Relaxed structures: ZrPd3Ge2

In ZrPd3Ge2, one Zr atom in 4 was replaced by Na, Ti or Hf. All runs used one cell of 24 atoms, in which the atoms and the lattice relaxed.

Na substituting for Zr in ZrPd3Ge2 (Pmc21), 1 in 4, relaxed in r2SCAN:
24
Lattice="-7.3755 0 0 3.6878 0.0037 6.7674 0 7.8891 0.0043" pbc="T T T"
Zr -3.688 0.607 0.001
Pd -3.688 5.335 0.654
Pd 0 5.292 0.698
Ge -5.535 6.782 1.351
Ge -1.841 6.782 1.351
Ge 0 3.037 1.556
Ge -3.688 3.09 1.575
Pd -5.534 1.336 2.121
Pd -1.842 1.336 2.121
Pd -5.504 4.869 3.149
Pd -1.872 4.869 3.149
Zr -3.688 7.254 3.429
Zr 0 7.259 3.41
Pd -3.688 2.572 4.01
Pd 0 2.602 3.996
Ge -1.836 1.135 4.729
Ge 1.836 1.135 4.729
Ge -3.688 4.765 5.027
Ge 0 4.803 4.996
Pd -1.861 6.545 5.511
Pd 1.861 6.545 5.511
Pd -1.817 3.061 6.494
Pd 1.817 3.061 6.494
Na -3.688 0.642 6.762

Na substituting for Zr in ZrPd3Ge2 (Pmc21), 1 in 4, relaxed in PBEsol:
24
Lattice="-7.4109 0 0 3.7054 0.003 6.6658 0 7.7844 0.0036" pbc="T T T"
Zr -3.705 0.605 0.012
Pd 0 5.246 0.693
Pd -3.705 5.296 0.654
Ge -5.567 6.701 1.351
Ge -1.844 6.701 1.351
Ge 0 3.01 1.539
Ge -3.705 3.057 1.543
Pd -5.568 1.35 2.088
Pd -1.843 1.35 2.088
Pd -5.532 4.753 3.069
Pd -1.879 4.753 3.069
Zr -3.705 7.156 3.37
Zr 0 7.167 3.369
Pd -3.705 2.514 3.955
Pd 0 2.531 3.967
Ge -1.856 1.101 4.67
Ge 1.856 1.101 4.67
Ge -3.705 4.702 4.939
Ge 0 4.741 4.906
Pd -1.869 6.433 5.437
Pd 1.869 6.433 5.437
Pd -1.823 3.06 6.364
Pd 1.823 3.06 6.364
Na -3.705 0.63 6.664

Na substituting for Zr in ZrPd3Ge2 (Pmc21), 1 in 4, relaxed in HSE06:
24
Lattice="-7.1231 0 0 3.5615 -0.0053 6.8528 0 8.0029 -0.0061" pbc="T T T"
Na 0 0.696 0.001
Pd -3.562 5.379 0.649
Pd 0 5.328 0.702
Ge -5.35 6.889 1.332
Ge -1.773 6.889 1.332
Ge -3.562 3.136 1.597
Ge 0 3.093 1.609
Pd -5.343 1.319 2.154
Pd -1.78 1.319 2.154
Pd -5.322 4.953 3.186
Pd -1.801 4.953 3.186
Zr -3.562 7.336 3.452
Zr 0 7.333 3.451
Pd -3.562 2.627 4.041
Pd 0 2.684 4.042
Ge -1.762 1.145 4.779
Ge 1.762 1.145 4.779
Ge -3.562 4.795 5.102
Ge 0 4.864 5.085
Pd -1.839 6.653 5.559
Pd 1.839 6.653 5.559
Pd -1.769 3.089 6.576
Pd 1.769 3.089 6.576
Zr 0 0.605 6.839

Ti substituting for Zr in ZrPd3Ge2 (Pmc21), 1 in 4, relaxed in r2SCAN:
24
Lattice="-7.3616 0 0 3.6808 0.0062 6.7288 0 7.8696 0.0073" pbc="T T T"
Zr -3.681 0.636 0.014
Pd -3.681 5.328 0.671
Pd 0 5.255 0.673
Ge -5.568 6.817 1.302
Ge -1.794 6.817 1.302
Ge 0 3.037 1.59
Ge -3.681 3.096 1.565
Pd -5.558 1.34 2.105
Pd -1.804 1.34 2.105
Pd -5.519 4.883 3.118
Pd -1.843 4.883 3.118
Zr -3.681 7.226 3.364
Zr 0 7.263 3.397
Pd -3.681 2.597 3.953
Pd 0 2.557 4.038
Ge -1.895 1.099 4.74
Ge 1.895 1.099 4.74
Ge -3.681 4.755 4.984
Ge 0 4.778 4.984
Pd -1.867 6.523 5.472
Pd 1.867 6.523 5.472
Pd -1.865 3.022 6.481
Pd 1.865 3.022 6.481
Ti -3.681 0.613 6.715

Ti substituting for Zr in ZrPd3Ge2 (Pmc21), 1 in 4, relaxed in PBEsol:
24
Lattice="-7.321 0 0 3.6605 0.0098 6.662 0 7.8012 0.0115" pbc="T T T"
Zr -3.661 0.634 0.015
Pd 0 5.232 0.678
Pd -3.661 5.304 0.68
Ge -5.536 6.77 1.304
Ge -1.785 6.77 1.304
Ge -3.661 3.071 1.544
Ge 0 3.018 1.57
Pd -5.521 1.347 2.091
Pd -1.8 1.347 2.091
Pd -5.494 4.809 3.067
Pd -1.827 4.809 3.067
Zr -3.661 7.161 3.338
Zr 0 7.198 3.373
Pd -3.661 2.556 3.924
Pd 0 2.516 4.008
Ge -1.884 1.08 4.704
Ge 1.884 1.08 4.704
Ge -3.661 4.712 4.93
Ge 0 4.731 4.936
Pd -1.855 6.449 5.424
Pd 1.855 6.449 5.424
Pd -1.854 3.034 6.395
Pd 1.854 3.034 6.395
Ti -3.661 0.62 6.657

Ti substituting for Zr in ZrPd3Ge2 (Pmc21), 1 in 4, relaxed in HSE06:
24
Lattice="-7.2151 0 0 3.6076 0.0011 6.7639 0 7.9278 0.0013" pbc="T T T"
Zr -3.608 0.648 0.022
Pd -3.608 5.34 0.674
Pd 0 5.285 0.665
Ge -5.46 6.873 1.292
Ge -1.755 6.873 1.292
Ge -3.608 3.109 1.579
Ge 0 3.102 1.635
Pd -5.492 1.339 2.104
Pd -1.723 1.339 2.104
Pd -5.413 4.913 3.133
Pd -1.802 4.913 3.133
Zr -3.608 7.274 3.362
Zr 0 7.304 3.417
Pd -3.608 2.636 3.962
Pd 0 2.584 4.082
Ge -1.872 1.1 4.756
Ge 1.872 1.1 4.756
Ge -3.608 4.781 5.012
Ge 0 4.799 5.026
Pd -1.831 6.581 5.491
Pd 1.831 6.581 5.491
Pd -1.839 3.034 6.514
Pd 1.839 3.034 6.514
Ti -3.608 0.605 6.728

Hf substituting for Zr in ZrPd3Ge2 (Pmc21), 1 in 4, relaxed in r2SCAN:
24
Lattice="-7.426 0 0 3.713 -0.0046 6.7841 0 7.8283 -0.0054" pbc="T T T"
Zr -3.713 0.629 0
Hf 0 0.643 0.014
Pd -3.713 5.267 0.616
Pd 0 5.279 0.622
Ge -5.567 6.727 1.339
Ge -1.859 6.727 1.339
Ge -3.713 3.071 1.601
Ge 0 3.11 1.646
Pd -5.604 1.337 2.105
Pd -1.822 1.337 2.105
Pd -5.566 4.818 3.16
Pd -1.86 4.818 3.16
Zr -3.713 7.201 3.383
Zr 0 7.193 3.389
Pd -3.713 2.538 4.007
Pd 0 2.56 4.049
Ge -1.858 1.091 4.728
Ge 1.858 1.091 4.728
Ge -3.713 4.727 5
Ge 0 4.769 5.001
Pd -1.89 6.502 5.517
Pd 1.89 6.502 5.517
Pd -1.897 2.977 6.549
Pd 1.897 2.977 6.549

Hf substituting for Zr in ZrPd3Ge2 (Pmc21), 1 in 4, relaxed in PBEsol:
24
Lattice="-7.4056 0 0 3.7028 -0.0075 6.7134 0 7.7465 -0.0089" pbc="T T T"
Zr -3.703 0.629 0.006
Hf 0 0.64 0.016
Pd -3.703 5.235 0.617
Pd 0 5.249 0.618
Ge -5.551 6.666 1.335
Ge -1.855 6.666 1.335
Ge -3.703 3.044 1.582
Ge 0 3.088 1.628
Pd -5.588 1.344 2.085
Pd -1.817 1.344 2.085
Pd -5.551 4.729 3.1
Pd -1.855 4.729 3.1
Zr -3.703 7.119 3.346
Zr 0 7.111 3.352
Pd -3.703 2.486 3.977
Pd 0 2.504 4.018
Ge -1.853 1.063 4.686
Ge 1.853 1.063 4.686
Ge -3.703 4.676 4.937
Ge 0 4.71 4.941
Pd -1.877 6.412 5.462
Pd 1.877 6.412 5.462
Pd -1.889 2.976 6.457
Pd 1.889 2.976 6.457

Hf substituting for Zr in ZrPd3Ge2 (Pmc21), 1 in 4, relaxed in HSE06:
24
Lattice="-7.2709 0 0 3.6354 -0.0039 6.8393 0 7.8828 -0.0047" pbc="T T T"
Hf 0 0.665 0.009
Pd -3.635 5.279 0.623
Pd 0 5.294 0.628
Ge -5.448 6.772 1.339
Ge -1.823 6.772 1.339
Ge -3.635 3.094 1.639
Ge 0 3.146 1.676
Pd -5.497 1.331 2.116
Pd -1.774 1.331 2.116
Pd -5.452 4.856 3.19
Pd -1.819 4.856 3.19
Zr 0 7.224 3.418
Zr -3.635 7.251 3.406
Pd -3.635 2.576 4.042
Pd 0 2.606 4.075
Ge -1.813 1.101 4.752
Ge 1.813 1.101 4.752
Ge -3.635 4.75 5.058
Ge 0 4.793 5.068
Pd -1.861 6.561 5.554
Pd 1.861 6.561 5.554
Pd -1.845 2.998 6.607
Pd 1.845 2.998 6.607
Zr 0 0.63 6.833
